Relaxed structures: KW3O9

A uniaxial stress strained KW3O9 along [0001]. Positive strain is tensile. The atoms and the rest of the lattice relaxed, so that the only stress is the imposed one.

KW3O9 (P6mm), unstable to distortion according to a learned potential, relaxed in PBE (VASP):
{"group": "P6mm", "cell": {"a": 7.464, "c": 3.848}, "sites": [["K", "1a", 0, 0, 0.9622], ["O", "3c", 0, 0.5, 0.9948], ["O", "6e", 0.2111, 0.4222, 0.495], ["W", "3c", 0, 0.5, 0.4945]]}

KW3O9 (P6mm), +0.8% uniaxial strain along [0001], relaxed in PBE (VASP):
{"group": "P6mm", "cell": {"a": 7.459, "c": 3.879}, "sites": [["K", "1a", 0, 0, 0.9621], ["O", "3c", 0, 0.5, 0.995], ["O", "6e", 0.2112, 0.4223, 0.4949], ["W", "3c", 0, 0.5, 0.4945]]}

KW3O9 (P6mm), +1.6% uniaxial strain along [0001], relaxed in PBE (VASP):
{"group": "P6mm", "cell": {"a": 7.456, "c": 3.909}, "sites": [["K", "1a", 0, 0, 0.9587], ["O", "3c", 0, 0.5, 0.9953], ["O", "6e", 0.2112, 0.4224, 0.4952], ["W", "3c", 0, 0.5, 0.4946]]}

KW3O9 (P6mm), +2.4% uniaxial strain along [0001], relaxed in PBE (VASP):
{"group": "P6mm", "cell": {"a": 7.452, "c": 3.94}, "sites": [["K", "1a", 0, 0, 0.9599], ["O", "3c", 0, 0.5, 0.9955], ["O", "6e", 0.2113, 0.4225, 0.4952], ["W", "3c", 0, 0.5, 0.4941]]}

KW3O9 (P6mm), +2.4% uniaxial strain along [0001], other dimensions held, relaxed in PBE (VASP):
{"group": "P6mm", "cell": {"a": 7.464, "c": 3.94}, "sites": [["K", "1a", 0, 0, 0.9612], ["O", "3c", 0, 0.5, 0.9953], ["O", "6e", 0.2115, 0.423, 0.495], ["W", "3c", 0, 0.5, 0.4942]]}
